Relaxed structures: AuSn4

Films of AuSn4 with (001) faces were cut to different thicknesses. Each has the bulk's composition, and bare surfaces. The in-plane lattice was held at the bulk's, and all atoms relaxed.

The (001) surface of AuSn4 (Ccce), 6.5 Å film, relaxed in PBEsol (VASP):
10
Lattice="6.4879 0 0 -3.2439 5.8863 0 0 0 18.4413" pbc="T T F"
Sn 4.494 1.456 6.825
Sn -1.25 4.43 6.825
Au 0 0 7.856
Sn 2.116 1.578 8.506
Sn 1.128 4.308 8.506
Sn 5.36 1.578 9.936
Sn -2.116 4.308 9.936
Au 3.244 0 10.586
Sn 1.25 1.456 11.617
Sn 1.994 4.43 11.617

The (001) surface of AuSn4 (Ccce), 13.0 Å film, relaxed in PBEsol (VASP):
20
Lattice="6.4879 0 0 -3.2439 5.8863 0 0 0 24.9612" pbc="T T F"
Sn 4.401 1.181 6.526
Sn -1.157 4.706 6.526
Au 0 0 7.787
Sn 2.248 1.513 8.576
Sn 0.996 4.374 8.576
Sn 5.307 1.545 9.776
Sn -2.063 4.341 9.776
Au 3.244 0 10.892
Sn 1.039 1.504 11.872
Sn 2.205 4.382 11.872
Sn 4.283 1.504 13.089
Sn -1.039 4.382 13.089
Au 0 0 14.069
Sn 2.063 1.545 15.185
Sn 1.181 4.341 15.185
Sn 5.492 1.513 16.386
Sn -2.248 4.374 16.386
Au 3.244 0 17.174
Sn 1.157 1.181 18.435
Sn 2.087 4.706 18.435
